Sn2Si5C6Ge (Cm)

The starting structure is that of SiC (F-43m), with 1/7 of the C replaced by Ge and 2/7 of the Si replaced by Sn in one ordered arrangement.

How was it computed?
We optimised the atoms and lattice with plane-wave r2SCAN in our DFT code, keeping the symmetry. For comparison we relaxed it with the machine-learned potential PET-OMat-S and the hybrid HSE06 (our DFT code).

Computing times, on virtual CPUs of a shared Intel Xeon server
Method | k-points | One run
r2SCAN (our DFT code) | 11×11×3 | 2.5 min on 2 CPUs
mBEEF (VASP) | 11×11×3 | not given
r2SCAN+rVV10+SOC (our DFT code) | 11×11×3 | 6.6 min on 2 CPUs
HSE06 (our DFT code) | 10×10×3 | 2.1 min on 8 CPUs
PET-OMat-S | n/a | under 1 s on 1 CPU
One run is the wall time to compute the 14-atom cell from scratch, at fixed geometry with those k-points, plus any analysis of its bands, orbitals and charges, which differs between methods.

The formation energy's elemental references include diamond-cubic C. HSE06 tends to make a metal's bands too wide and its moments too large, so a GGA is often nearer to measurement. The density of states is a broadened average over interpolated bands, and can be 20% or more from the value at the Fermi level itself.

Where are the atoms?
Monoclinic, Cm (No. 8), with a = 11.150 Å, b = 3.196 Å, c = 10.108 Å, β = 95.6°
C 2a (0.0177, 0, 0.9870), 2a (0.7113, 0, 0.8619), 2a (0.4202, 0, 0.7269), 2a (0.8808, 0, 0.4274), 2a (0.5512, 0, 0.2453), 2a (0.2770, 0, 0.1746)
Si 2a (0.5419, 0, 0.8875), 2a (0.2624, 0, 0.7827), 2a (0.9356, 0, 0.6185), 2a (0.4001, 0, 0.3223), 2a (0.1016, 0, 0.1608)
Ge 2a (0.1354, 0, 0.5941)
Sn 2a (0.6857, 0, 0.4133), 2a (0.8288, 0, 0.0478)

What does the calculation predict?
Formation energy (eV/atom): r2SCAN gives 0.209, PET-OMat-S gives 0.243, HSE06 gives 0.265
Bulk modulus (GPa): PET-OMat-S gives 152
Density of states within 0.4 eV of E_F (states/eV per atom): r2SCAN gives 0.09, HSE06 gives 0.08

What is known of its stability?
At 0 K, PBEsol in our DFT code finds no imaginary vibration at the zone centre. In r2SCAN it is unstable against its elements.